Relaxed structures: Mg6LaIn2

In Mg6LaIn2, one In atom in 8 was replaced by Ga or Cd. All runs used one cell of 36 atoms, in which the atoms and the lattice relaxed.

Mg6LaIn2 (P4/mmm), relaxed in r2SCAN (VASP):
{"group": "P4/mmm", "cell": {"a": 4.608, "c": 10.529}, "sites": [["In", "2h", 0.5, 0.5, 0.1318], ["La", "1a", 0, 0, 0], ["Mg", "1b", 0, 0, 0.5], ["Mg", "1d", 0.5, 0.5, 0.5], ["Mg", "4i", 0, 0.5, 0.2949]]}

Mg6LaIn2 (P4/mmm), relaxed in PBEsol (VASP):
{"group": "P4/mmm", "cell": {"a": 4.554, "c": 10.607}, "sites": [["In", "2h", 0.5, 0.5, 0.1295], ["La", "1a", 0, 0, 0], ["Mg", "1b", 0, 0, 0.5], ["Mg", "1d", 0.5, 0.5, 0.5], ["Mg", "4i", 0, 0.5, 0.2928]]}

Mg6LaIn2 (P4/mmm), relaxed in BLYP (SIESTA):
{"group": "P4/mmm", "cell": {"a": 4.659, "c": 10.883}, "sites": [["In", "2h", 0.5, 0.5, 0.1325], ["La", "1a", 0, 0, 0], ["Mg", "1b", 0, 0, 0.5], ["Mg", "1d", 0.5, 0.5, 0.5], ["Mg", "4i", 0, 0.5, 0.2976]]}

Ga substituting for In in Mg6LaIn2 (P4/mmm), 1 in 8, relaxed in r2SCAN (VASP):
{"group": "I4mm", "cell": {"a": 9.195, "c": 20.918}, "sites": [["Ga", "2a", 0, 0, 0.1848], ["In", "2a", 0, 0, 0.3116], ["In", "2a", 0, 0, 0.6838], ["In", "2a", 0, 0, 0.8157], ["In", "4b", 0, 0.5, 0.1833], ["In", "4b", 0, 0.5, 0.3158], ["La", "8c", 0.2477, 0.2477, 0.2486], ["Mg", "2a", 0, 0, 0.5002], ["Mg", "2a", 0, 0, 0.9994], ["Mg", "4b", 0, 0.5, 0.0007], ["Mg", "8c", 0.2489, 0.2489, 0.0005], ["Mg", "8d", 0, 0.2427, 0.1056], ["Mg", "8d", 0, 0.2482, 0.397], ["Mg", "8d", 0, 0.2502, 0.6024], ["Mg", "8d", 0, 0.2502, 0.8971]]}

Ga substituting for In in Mg6LaIn2 (P4/mmm), 1 in 8, relaxed in PBEsol (VASP):
{"group": "I4mm", "cell": {"a": 9.087, "c": 21.092}, "sites": [["Ga", "2a", 0, 0, 0.186], ["In", "2a", 0, 0, 0.3105], ["In", "2a", 0, 0, 0.6849], ["In", "2a", 0, 0, 0.8144], ["In", "4b", 0, 0.5, 0.1847], ["In", "4b", 0, 0.5, 0.3147], ["La", "8c", 0.2477, 0.2477, 0.2482], ["Mg", "2a", 0, 0, 0.5002], ["Mg", "2a", 0, 0, 0.9997], ["Mg", "4b", 0, 0.5, 0.0006], ["Mg", "8c", 0.2489, 0.2489, 0.0005], ["Mg", "8d", 0, 0.2431, 0.1068], ["Mg", "8d", 0, 0.2482, 0.3959], ["Mg", "8d", 0, 0.2501, 0.8963], ["Mg", "8d", 0, 0.2505, 0.6034]]}

Ga substituting for In in Mg6LaIn2 (P4/mmm), 1 in 8, relaxed in BLYP (SIESTA):
{"group": "I4mm", "cell": {"a": 9.296, "c": 21.625}, "sites": [["Ga", "2a", 0, 0, 0.1836], ["In", "2a", 0, 0, 0.3116], ["In", "2a", 0, 0, 0.6837], ["In", "2a", 0, 0, 0.8162], ["In", "4b", 0, 0.5, 0.1833], ["In", "4b", 0, 0.5, 0.3165], ["La", "8c", 0.2472, 0.2472, 0.2477], ["Mg", "2a", 0, 0, 0], ["Mg", "2a", 0, 0, 0.5], ["Mg", "4b", 0, 0.5, 0.0005], ["Mg", "8c", 0.2494, 0.2494, 0.0005], ["Mg", "8d", 0, 0.2431, 0.1048], ["Mg", "8d", 0, 0.2477, 0.398], ["Mg", "8d", 0, 0.2501, 0.899], ["Mg", "8d", 0, 0.2504, 0.6011]]}

Cd substituting for In in Mg6LaIn2 (P4/mmm), 1 in 8, relaxed in r2SCAN (VASP):
{"group": "I4mm", "cell": {"a": 9.251, "c": 20.838}, "sites": [["Cd", "2a", 0, 0, 0.1804], ["In", "2a", 0, 0, 0.3117], ["In", "2a", 0, 0, 0.6836], ["In", "2a", 0, 0, 0.8169], ["In", "4b", 0, 0.5, 0.184], ["In", "4b", 0, 0.5, 0.317], ["La", "8c", 0.249, 0.249, 0.7511], ["Mg", "2a", 0, 0, 0.0011], ["Mg", "2a", 0, 0, 0.5004], ["Mg", "4b", 0, 0.5, 0.0001], ["Mg", "8c", 0.2491, 0.2491, 0.4999], ["Mg", "8d", 0, 0.2473, 0.3966], ["Mg", "8d", 0, 0.2497, 0.1027], ["Mg", "8d", 0, 0.2501, 0.8982], ["Mg", "8d", 0, 0.2502, 0.6025]]}

Cd substituting for In in Mg6LaIn2 (P4/mmm), 1 in 8, relaxed in PBEsol (VASP):
{"group": "I4mm", "cell": {"a": 9.162, "c": 20.906}, "sites": [["Cd", "2a", 0, 0, 0.1815], ["In", "2a", 0, 0, 0.311], ["In", "2a", 0, 0, 0.6846], ["In", "2a", 0, 0, 0.8159], ["In", "4b", 0, 0.5, 0.1849], ["In", "4b", 0, 0.5, 0.3159], ["La", "8c", 0.2489, 0.2489, 0.7512], ["Mg", "2a", 0, 0, 0.0009], ["Mg", "2a", 0, 0, 0.5002], ["Mg", "4b", 0, 0.5, 0.0002], ["Mg", "8c", 0.2492, 0.2492, 0.4999], ["Mg", "8d", 0, 0.2476, 0.3956], ["Mg", "8d", 0, 0.2493, 0.1039], ["Mg", "8d", 0, 0.2501, 0.6034], ["Mg", "8d", 0, 0.2503, 0.8971]]}

Cd substituting for In in Mg6LaIn2 (P4/mmm), 1 in 8, relaxed in BLYP (SIESTA):
{"group": "I4mm", "cell": {"a": 9.337, "c": 21.58}, "sites": [["Cd", "2a", 0, 0, 0.1797], ["In", "2a", 0, 0, 0.3117], ["In", "2a", 0, 0, 0.6834], ["In", "2a", 0, 0, 0.8172], ["In", "4b", 0, 0.5, 0.1836], ["In", "4b", 0, 0.5, 0.3171], ["La", "8c", 0.249, 0.249, 0.7512], ["Mg", "2a", 0, 0, 0.0005], ["Mg", "2a", 0, 0, 0.4999], ["Mg", "4b", 0, 0.5, 0.0004], ["Mg", "8c", 0.2494, 0.2494, 0.4999], ["Mg", "8d", 0, 0.2475, 0.3978], ["Mg", "8d", 0, 0.2488, 0.1021], ["Mg", "8d", 0, 0.2501, 0.6008], ["Mg", "8d", 0, 0.2507, 0.8995]]}
